Relaxed structures: V2RhPt3

Films of V2RhPt3 with (110) faces were cut to different thicknesses. Each has the bulk's composition, and bare surfaces. Indices refer to the conventional cell of the ordered crystal (Pmm2). The in-plane lattice was held at the bulk's, and all atoms relaxed.

V2RhPt3 (Pmm2), relaxed in PBEsol:
{"group": "Pmm2", "cell": {"a": 2.701, "b": 3.728, "c": 8.32}, "sites": [["Pt", "1a", 0, 0, 0.6549], ["Pt", "1d", 0.5, 0.5, 0.1626], ["Pt", "1d", 0.5, 0.5, 0.8388], ["Rh", "1a", 0, 0, 0.3361], ["V", "1a", 0, 0, 0.9999], ["V", "1d", 0.5, 0.5, 0.4892]]}

V2RhPt3 (Pmm2), relaxed in r2SCAN+SOC:
{"group": "Pmm2", "cell": {"a": 2.716, "b": 3.732, "c": 8.389}, "sites": [["Pt", "1a", 0, 0, 0.6545], ["Pt", "1d", 0.5, 0.5, 0.1624], ["Pt", "1d", 0.5, 0.5, 0.8392], ["Rh", "1a", 0, 0, 0.3368], ["V", "1a", 0, 0, 0.9999], ["V", "1d", 0.5, 0.5, 0.4888]]}

The (110) surface of V2RhPt3 (Pmm2), 4.4 Å film, relaxed in r2SCAN:
12
Lattice="8.4074 0 0 0 4.6127 0 0 0 15.1874" pbc="T T F"
Pt 1.339 0.81 6.502
Pt 7.065 0.815 6.5
Pt 2.9 3.123 6.527
V 0.018 3.06 6.64
Rh 5.552 3.128 6.591
V 4.299 0.795 6.653
V 0.018 1.403 8.548
V 4.299 3.668 8.535
Rh 5.552 1.335 8.596
Pt 2.9 1.34 8.661
Pt 7.065 3.648 8.687
Pt 1.339 3.653 8.685

The (110) surface of V2RhPt3 (Pmm2), 4.4 Å film, relaxed in PBEsol:
12
Lattice="8.3196 0 0 0 4.6041 0 0 0 15.1874" pbc="T T F"
Pt 1.333 0.804 6.513
Pt 6.99 0.807 6.516
Pt 2.865 3.111 6.529
V 4.245 0.793 6.643
V 0.018 3.074 6.628
Rh 5.502 3.112 6.59
V 4.245 3.662 8.544
Rh 5.502 1.342 8.597
V 0.018 1.381 8.56
Pt 2.865 1.343 8.659
Pt 6.99 3.647 8.672
Pt 1.333 3.65 8.674

The (110) surface of V2RhPt3 (Pmm2), 6.6 Å film, relaxed in r2SCAN:
18
Lattice="8.4074 0 0 0 4.6127 0 0 0 17.3749" pbc="T T F"
Pt 1.336 0.895 6.487
Pt 7.059 0.868 6.498
Pt 2.903 3.215 6.507
V 4.294 0.932 6.61
Rh 5.554 3.13 6.571
V 0.025 3.172 6.581
V 0.015 1.438 8.687
Pt 2.894 1.438 8.687
Rh 5.546 1.438 8.687
Pt 1.341 3.744 8.687
V 4.311 3.744 8.687
Pt 7.072 3.744 8.687
V 4.294 1.944 10.765
V 0.025 4.317 10.794
Rh 5.554 4.358 10.804
Pt 1.336 1.98 10.887
Pt 7.059 2.008 10.877
Pt 2.903 4.273 10.868

The (110) surface of V2RhPt3 (Pmm2), 6.6 Å film, relaxed in PBEsol:
18
Lattice="8.3196 0 0 0 4.6041 0 0 0 17.3749" pbc="T T F"
Pt 6.983 0.836 6.52
Pt 1.336 0.853 6.504
Pt 2.865 3.165 6.516
V 4.24 0.888 6.612
V 0.026 3.135 6.581
Rh 5.505 3.097 6.576
V 0.014 1.435 8.687
Pt 2.862 1.435 8.687
Rh 5.492 1.435 8.687
Pt 1.333 3.737 8.687
V 4.258 3.737 8.687
Pt 6.993 3.737 8.687
V 4.24 1.982 10.763
V 0.026 4.339 10.794
Rh 5.505 4.377 10.798
Pt 1.336 2.017 10.871
Pt 6.983 2.034 10.854
Pt 2.865 4.309 10.859

The (110) surface of V2RhPt3 (Pmm2), 8.7 Å film, relaxed in r2SCAN:
24
Lattice="8.4074 0 0 0 4.6127 0 0 0 19.5623" pbc="T T F"
Pt 1.338 0.833 6.498
Pt 7.059 0.84 6.497
Rh 5.563 3.13 6.55
Pt 2.9 3.15 6.517
V 4.306 0.886 6.601
V 0.024 3.146 6.558
V 0.002 1.423 8.621
V 4.313 3.722 8.622
Pt 2.905 1.406 8.666
Rh 5.552 1.4 8.651
Pt 1.336 3.717 8.675
Pt 7.05 3.716 8.673
Pt 1.336 2.183 10.887
V 4.313 2.178 10.94
Pt 7.05 2.185 10.889
V 0.002 4.478 10.941
Pt 2.905 4.495 10.897
Rh 5.552 4.5 10.911
V 4.306 0.401 12.962
V 0.024 2.755 13.005
Pt 2.9 2.75 13.045
Rh 5.563 2.77 13.012
Pt 7.059 0.448 13.066
Pt 1.338 0.455 13.064

The (110) surface of V2RhPt3 (Pmm2), 8.7 Å film, relaxed in PBEsol:
24
Lattice="8.3196 0 0 0 4.6041 0 0 0 19.5623" pbc="T T F"
Pt 1.336 0.797 6.515
Pt 6.981 0.806 6.519
Pt 2.862 3.105 6.53
V 4.252 0.843 6.607
V 0.022 3.112 6.565
Rh 5.513 3.091 6.565
V 0.003 1.409 8.635
V 4.258 3.707 8.634
Pt 2.871 1.398 8.673
Rh 5.502 1.395 8.66
Pt 1.33 3.703 8.681
Pt 6.976 3.702 8.677
Pt 1.33 2.186 10.881
V 4.258 2.183 10.929
Pt 6.976 2.188 10.885
V 0.003 4.481 10.928
Pt 2.871 4.492 10.89
Rh 5.502 4.495 10.902
V 4.252 0.443 12.956
Pt 1.336 0.489 13.048
Pt 6.981 0.479 13.043
V 0.022 2.778 12.997
Pt 2.862 2.785 13.032
Rh 5.513 2.798 12.998

The (110) surface of V2RhPt3 (Pmm2), 8.7 Å film, relaxed in r2SCAN+SOC:
24
Lattice="8.3886 0 0 0 4.6155 0 0 0 19.5623" pbc="T T F"
Pt 1.343 0.824 6.498
Pt 7.046 0.833 6.497
Pt 2.89 3.143 6.516
V 4.287 0.877 6.596
V 0.023 3.139 6.561
Rh 5.554 3.125 6.55
V 0.001 1.422 8.623
Rh 5.543 1.401 8.648
V 4.298 3.724 8.624
Pt 2.896 1.407 8.665
Pt 1.338 3.721 8.675
Pt 7.034 3.719 8.673
Pt 1.338 2.183 10.887
V 4.298 2.18 10.938
Pt 7.034 2.186 10.89
V 0.001 4.483 10.939
Pt 2.896 4.497 10.897
Rh 5.543 4.503 10.914
V 4.287 0.411 12.966
V 0.023 2.765 13.001
Pt 2.89 2.761 13.047
Rh 5.554 2.779 13.012
Pt 1.343 0.465 13.065
Pt 7.046 0.455 13.065
